Crystal record: TiMo3C2N2 (P-3m1)

This crystal was derived from WMo3C2N2 (P-3m1; itself made from MoN by substitution) by replacing W by Ti.

How was it computed?
We optimised the atoms and lattice with plane-wave LDA, keeping the symmetry. For comparison we relaxed it with the machine-learned potential PET-OMat-S and r2SCAN+D3(BJ)-ATM.

Computing times, on virtual CPUs of a shared Intel Xeon (Granite Rapids) server
Method | k-points | One run
LDA | 15×15×4 | 39 s on 1 CPU
r2SCAN+D3(BJ)-ATM | 15×15×4 | 30 s on 1 CPU
PET-OMat-S | n/a | under 1 s on 1 CPU
One run is the wall time to compute the 8-atom cell from scratch, at fixed geometry with those k-points, plus any analysis of its bands, orbitals and charges, which differs between methods.

The density of states is a broadened average over interpolated bands, and can be 20% or more from the value at the Fermi level itself. The formation energy's elemental references include diamond-cubic C.

Where are the atoms?
Trigonal, P-3m1 (No. 164), with a = 2.851 Å, c = 11.084 Å
C 2d (1/3, 2/3, 0.1308)
N 2d (1/3, 2/3, 0.3772)
Mo 2c (0, 0, 0.2533), 1a (0, 0, 0)
Ti 1b (0, 0, 1/2)

What does the calculation predict?
Property | Method and value
Formation energy (eV/atom) | LDA gives −0.798, PET-OMat-S gives −0.625, r2SCAN+D3(BJ)-ATM gives −0.685
Volume per atom (Å³) | LDA gives 9.75, PET-OMat-S gives 10.21, r2SCAN+D3(BJ)-ATM gives 10.05
Bulk modulus (GPa) | PET-OMat-S gives 328
Density of states at E_F (states/eV per atom) | LDA gives 0.30, r2SCAN+D3(BJ)-ATM gives 0.31

It has no band gap in LDA, and the states at the Fermi level are mainly Mo d and Ti d.

What is known of its stability?
At 0 K, PET-OMat-S finds no imaginary vibration in a supercell of 32 atoms.